Tetragonal Ga7NP6 from first principles

This crystal was built from Ga7NAs6 (I-4m2; itself made from GaAs by substitution) by replacing As by P.

How was it computed?
We optimised the atoms and lattice with plane-wave r2SCAN in our DFT code, keeping the symmetry. We then ran the hybrid HSE06 (our DFT code) on the result. For comparison we relaxed it with PBEsol (our DFT code).

Computing times, on virtual CPUs of a shared AMD EPYC server
Method | k-points | One run
r2SCAN (our DFT code) | 8×8×8 | 3.4 min on 1 CPU
PBEsol (our DFT code) | 8×8×8 | 2.8 min on 1 CPU
TM (VASP) | 8×8×8 | not given
DD-r2SCANH+SOC (our DFT code) | 5×5×5 | 3.7 min on 16 CPUs
HSE06 (our DFT code) | 8×8×8 | 2.7 min on 16 CPUs
One run is the wall time to compute the 14-atom cell from scratch, at fixed geometry with those k-points, plus any analysis of its bands, orbitals and charges, which differs between methods. One run of DD-r2SCANH+SOC (our DFT code) leaves out the run for its permittivity.

The formation energy's elemental references include orthorhombic P.

Where are the atoms?
{"space_group": "I-4m2 (No. 119)", "abc_angstrom": [3.771, 3.771, 36.958], "angles": [90, 90, 90], "sites": [["N", "2d", 0.5, 0, 0.25], ["Ga", "4e", 0, 0, 0.3498], ["Ga", "4e", 0, 0, 0.0751], ["Ga", "2b", 0, 0, 0.5], ["Ga", "4e", 0, 0, 0.2246], ["P", "4f", 0, 0.5, 0.0375], ["P", "4f", 0.5, 0, 0.1126], ["P", "4f", 0, 0.5, 0.1874]]}

What does the calculation predict?
Property | Method and value
Band gap (eV) | r2SCAN gives 1.24, HSE06 gives 1.64, PBEsol gives 0.85
Formation energy (eV/atom) | r2SCAN gives −0.443, PBEsol gives −0.343
Volume per atom (Å³) | r2SCAN gives 18.77, PBEsol gives 18.65
Harmonic-mean electron mass (m_e) | r2SCAN gives 0.192, HSE06 gives 0.212
Harmonic-mean hole mass (m_e) | r2SCAN gives 0.24, HSE06 gives 0.25

In r2SCAN the gap is direct; the valence edge is mainly P p. The tight-binding model GFN1-xTB disagrees on the volume per atom, giving 21.05 Å³.

What is known of its stability?
At 0 K, r2SCAN finds no imaginary vibration at the zone centre.